Relaxed structures: In4BiAs2Sb

The Bi and Sb atoms of In4BiAs2Sb were arranged in different patterns on the sites that they share. All patterns used one cell of 24 atoms with 6 of these sites, and the atoms and the lattice relaxed.

In4BiAs2Sb (C222), P-4m2 order, relaxed in r2SCAN (VASP):
{"group": "C222", "cell": {"a": 6.37, "b": 6.379, "c": 12.835}, "sites": [["As", "4j", 0, 0.5, 0.2538], ["Bi", "2a", 0, 0, 0], ["In", "4k", 0.25, 0.25, 0.3687], ["In", "4k", 0.25, 0.25, 0.8611], ["Sb", "2d", 0, 0, 0.5]]}

In4BiAs2Sb (C222), P-4m2 order, relaxed in PBEsol (VASP):
{"group": "C222", "cell": {"a": 6.333, "b": 6.345, "c": 12.779}, "sites": [["As", "4j", 0, 0.5, 0.2539], ["Bi", "2a", 0, 0, 0], ["In", "4k", 0.25, 0.25, 0.3688], ["In", "4k", 0.25, 0.25, 0.861], ["Sb", "2d", 0, 0, 0.5]]}

In4BiAs2Sb (C222), C222 order, relaxed in PBEsol (VASP):
{"group": "C222", "cell": {"a": 6.353, "b": 19.007, "c": 12.763}, "sites": [["As", "4j", 0, 0.5, 0.2501], ["As", "8l", 0.0008, 0.1666, 0.2519], ["Bi", "2d", 0, 0, 0.5], ["Bi", "4g", 0, 0.3337, 0], ["In", "4k", 0.25, 0.25, 0.3679], ["In", "4k", 0.25, 0.25, 0.8616], ["In", "8l", 0.2449, 0.4153, 0.6345], ["In", "8l", 0.2453, 0.082, 0.1354], ["Sb", "2a", 0, 0, 0], ["Sb", "4h", 0, 0.3327, 0.5]]}

In4BiAs2Sb (C2), relaxed in PBEsol (VASP):
{"group": "C2", "cell": {"a": 6.351, "b": 19.017, "c": 12.767, "beta": 90.0}, "sites": [["As", "4c", 0.0003, 0.8327, 0.7492], ["As", "4c", 0.0004, 0.1681, 0.7481], ["As", "4c", 0.0004, 0.4993, 0.2512], ["Bi", "2a", 0, 0, 0], ["Bi", "2a", 0, 0.6661, 0], ["Bi", "2b", 0, 0.0004, 0.5], ["In", "4c", 0.246, 0.5848, 0.3648], ["In", "4c", 0.2465, 0.2513, 0.8656], ["In", "4c", 0.2471, 0.4152, 0.6344], ["In", "4c", 0.2473, 0.4154, 0.1354], ["In", "4c", 0.2487, 0.0833, 0.1394], ["In", "4c", 0.2489, 0.7501, 0.6315], ["Sb", "2a", 0, 0.3338, 0], ["Sb", "2b", 0, 0.3329, 0.5], ["Sb", "2b", 0, 0.6667, 0.5]]}
